Computed properties of LiScTaS4 (P2/m)

This crystal was built from LiScNbS4 (P2/m; itself made from LiZr2S4 by substitution) by replacing Nb by Ta.

How was it computed?
Structure relaxed by PBEsol in the program VASP. Relaxed separately: the machine-learned potential SevenNet-l3i5.

Computing times, on virtual CPUs of a shared server
Method | k-points | One run
PBEsol (VASP) | 6×10×6 | 1.9 min on 2 CPUs
SevenNet-l3i5 | n/a | under 1 s on 1 CPU
One run is the wall time to compute the 7-atom cell from scratch, at fixed geometry with those k-points, plus any analysis of its bands, orbitals and charges, which differs between methods.

The density of states is a broadened average over interpolated bands, and can be 20% or more from the value at the Fermi level itself. The formation energy's elemental references include the S8 molecule.

Where are the atoms?
The crystal is monoclinic, P2/m (No. 10), with a = 6.078 Å, b = 3.472 Å, c = 6.365 Å, β = 106.5°. Its sites are Li 1g (1/2, 0, 1/2); S 2n (0.233, 1/2, 0.244), 2m (0.754, 0, 0.242); Sc 1e (1/2, 1/2, 0); Ta 1a (0, 0, 0).

What does the calculation predict?
Property | PBEsol | SevenNet-l3i5
Formation energy (eV/atom) | −1.429 | −1.388
Volume per atom (Å³) | 18.40 | 19.42
Bulk modulus (GPa) | n/a | 43
Density of states at E_F (states/eV per atom) | 0.28 | n/a

It has no band gap in PBEsol, and the states at the Fermi level are mainly Ta d and S p.

What is known of its stability?
At 0 K, SevenNet-l3i5 finds it unstable, with imaginary vibration in a supercell of 56 atoms (down to 48i cm⁻¹).